Relaxed structures: HfSeH2

In HfSeH2, every H atom was replaced by Cl, Br or I. Each began in the structure of HfSeH2, and the atoms and the lattice relaxed within its symmetry.

HfSeH2 (R3m), relaxed in HSE06 (our DFT code):
{"group": "R3m", "cell": {"a": 3.473, "c": 13.695}, "sites": [["H", "3a", 0, 0, 0.3123], ["H", "3a", 0, 0, 0.611], ["Hf", "3a", 0, 0, 0], ["Se", "3a", 0, 0, 0.7973]]}

HfSeH2 (R3m), relaxed in PBEsol (our DFT code):
{"group": "R3m", "cell": {"a": 3.441, "c": 13.59}, "sites": [["H", "3a", 0, 0, 0.3895], ["H", "3a", 0, 0, 0.6894], ["Hf", "3a", 0, 0, 0.9994], ["Se", "3a", 0, 0, 0.2013]]}

HfSeH2 (R3m), relaxed in vdW-DF2 (VASP):
{"group": "R3m", "cell": {"a": 3.563, "c": 14.204}, "sites": [["H", "3a", 0, 0, 0.388], ["H", "3a", 0, 0, 0.6853], ["Hf", "3a", 0, 0, 0.0016], ["Se", "3a", 0, 0, 0.2046]]}

HfSeH2 (R3m), relaxed in LDA (GPAW):
{"group": "R3m", "cell": {"a": 3.416, "c": 13.465}, "sites": [["H", "3a", 0, 0, 0.3104], ["H", "3a", 0, 0, 0.6103], ["Hf", "3a", 0, 0, 0.0007], ["Se", "3a", 0, 0, 0.7991]]}

HfSeCl2 (R3m), unstable to distortion according to a learned potential, relaxed in PBEsol (our DFT code):
{"group": "R3m", "cell": {"a": 4.478, "c": 13.568}, "sites": [["Cl", "3a", 0, 0, 0.3368], ["Cl", "3a", 0, 0, 0.5847], ["Hf", "3a", 0, 0, 0.0011], ["Se", "3a", 0, 0, 0.7979]]}

HfSeCl2 (R3m), unstable to distortion according to a learned potential, relaxed in r2SCAN (our DFT code):
{"group": "R3m", "cell": {"a": 4.539, "c": 13.774}, "sites": [["Cl", "3a", 0, 0, 0.337], ["Cl", "3a", 0, 0, 0.586], ["Hf", "3a", 0, 0, 0.9982], ["Se", "3a", 0, 0, 0.7992]]}

HfSeCl2 (R3m), unstable to distortion according to a learned potential, relaxed in LDA (GPAW):
{"group": "R3m", "cell": {"a": 4.43, "c": 13.423}, "sites": [["Cl", "3a", 0, 0, 0.337], ["Cl", "3a", 0, 0, 0.5843], ["Hf", "3a", 0, 0, 0.0014], ["Se", "3a", 0, 0, 0.7978]]}

HfSeBr2 (R3m), unstable to distortion according to a learned potential, relaxed in PBEsol (our DFT code) (doubtful: it relaxed to a cell whose proportions differ from the given one's by over 8%):
{"group": "R3m", "cell": {"a": 4.739, "c": 17.662}, "sites": [["Br", "3a", 0, 0, 0.4002], ["Br", "3a", 0, 0, 0.6495], ["Hf", "3a", 0, 0, 0.0487], ["Se", "3a", 0, 0, 0.1812]]}

HfSeBr2 (R3m), unstable to distortion according to a learned potential, relaxed in r2SCAN (our DFT code):
{"group": "R3m", "cell": {"a": 4.791, "c": 18.704}, "sites": [["Br", "3a", 0, 0, 0.3486], ["Br", "3a", 0, 0, 0.6008], ["Hf", "3a", 0, 0, 0.9478], ["Se", "3a", 0, 0, 0.8233]]}

HfSeBr2 (R3m), unstable to distortion according to a learned potential, relaxed in vdW-DF2 (VASP):
{"group": "R3m", "cell": {"a": 4.926, "c": 18.984}, "sites": [["Br", "3a", 0, 0, 0.3516], ["Br", "3a", 0, 0, 0.5991], ["Hf", "3a", 0, 0, 0.9474], ["Se", "3a", 0, 0, 0.8224]]}

HfSeBr2 (R3m), unstable to distortion according to a learned potential, relaxed in LDA (GPAW) (doubtful: it relaxed to a cell whose proportions differ from the given one's by over 8%):
{"group": "R3m", "cell": {"a": 4.69, "c": 16.809}, "sites": [["Br", "3a", 0, 0, 0.4022], ["Br", "3a", 0, 0, 0.6462], ["Hf", "3a", 0, 0, 0.0461], ["Se", "3a", 0, 0, 0.185]]}

HfSeI2 (R3m), unstable to distortion according to a learned potential, relaxed in PBEsol (our DFT code) (doubtful: it relaxed to a cell whose proportions differ from the given one's by over 8%):
{"group": "R3m", "cell": {"a": 5.076, "c": 17.482}, "sites": [["Hf", "3a", 0, 0, 0.9519], ["I", "3a", 0, 0, 0.3609], ["I", "3a", 0, 0, 0.5905], ["Se", "3a", 0, 0, 0.8172]]}

HfSeI2 (R3m), unstable to distortion according to a learned potential, relaxed in r2SCAN (our DFT code):
{"group": "R3m", "cell": {"a": 5.146, "c": 18.918}, "sites": [["Hf", "3a", 0, 0, 0.0525], ["I", "3a", 0, 0, 0.4084], ["I", "3a", 0, 0, 0.6426], ["Se", "3a", 0, 0, 0.1761]]}

HfSeI2 (R3m), unstable to distortion according to a learned potential, relaxed in vdW-DF2 (VASP):
{"group": "R3m", "cell": {"a": 5.297, "c": 19.449}, "sites": [["Hf", "3a", 0, 0, 0.9466], ["I", "3a", 0, 0, 0.36], ["I", "3a", 0, 0, 0.5899], ["Se", "3a", 0, 0, 0.824]]}

HfSeI2 (R3m), unstable to distortion according to a learned potential, relaxed in LDA (GPAW) (doubtful: it relaxed to a cell whose proportions differ from the given one's by over 8%):
{"group": "R3m", "cell": {"a": 5.027, "c": 17.001}, "sites": [["Hf", "3a", 0, 0, 0.9529], ["I", "3a", 0, 0, 0.363], ["I", "3a", 0, 0, 0.5897], ["Se", "3a", 0, 0, 0.815]]}
